Relaxed structures: Sr2ZrRuO6

One point defect at a time was put into Sr2ZrRuO6: O vacancy (4-fold site); Sr vacancy. The perfect cell has 30 atoms. Its lattice was held, and the atoms relaxed.

A neutral O vacancy (4-fold site) in Sr2ZrRuO6 (I4/m), 30-atom cell, spin-polarized, relaxed in PBEsol:
29
Lattice="0 5.6283 0 5.6283 0 0 -2.8141 -2.8141 -12.1047" pbc="T T T"
O -1.16 -1.578 -12.1
Ru -0.009 0.024 -12.1
O 1.585 -1.158 -12.022
Sr 0.03 2.822 -10.194
Sr 2.848 0.007 -10.126
O -0.097 0.11 -10.095
O 2.919 2.739 -10.025
O 1.038 -1.79 -8.07
O -1.719 -1.143 -8.07
Zr 0.052 -0.101 -8.07
O 1.678 1.151 -8.07
Ru 2.88 2.758 -8.07
O 2.919 2.739 -6.115
Sr 2.848 0.007 -6.014
O -0.097 0.11 -6.045
Sr 0.03 2.822 -5.945
O 1.585 4.47 -4.118
Ru -0.009 0.024 -4.04
O 4.025 1.165 -3.979
O 1.156 1.615 -4.028
Zr 2.822 2.821 -4.016
O 4.468 4.05 -4.04
O 0.02 0.007 -2.066
Sr 2.789 0 -2.027
Sr -0.025 2.814 -2.007
O 2.835 2.821 -1.969
O 1.211 3.979 -0.056
Zr 0.008 0.007 -0.019
O 3.97 4.429 -0.007

A neutral Sr vacancy in Sr2ZrRuO6 (I4/m), 30-atom cell, spin-polarized, relaxed in PBEsol:
{"group": "I-4", "cell": {"a": 5.628, "c": 24.209}, "sites": [["O", "4e", 0, 0, 0.0808], ["O", "4e", 0, 0, 0.254], ["O", "4e", 0, 0, 0.4152], ["O", "8g", 0.1962, 0.7109, 0.9995], ["O", "8g", 0.2172, 0.7313, 0.3358], ["O", "8g", 0.2307, 0.745, 0.6629], ["Ru", "2a", 0, 0, 0], ["Ru", "4e", 0, 0, 0.3333], ["Sr", "2c", 0, 0.5, 0.25], ["Sr", "4f", 0, 0.5, 0.0861], ["Sr", "4f", 0, 0.5, 0.5884], ["Zr", "2b", 0, 0, 0.5], ["Zr", "4e", 0, 0, 0.1707]]}
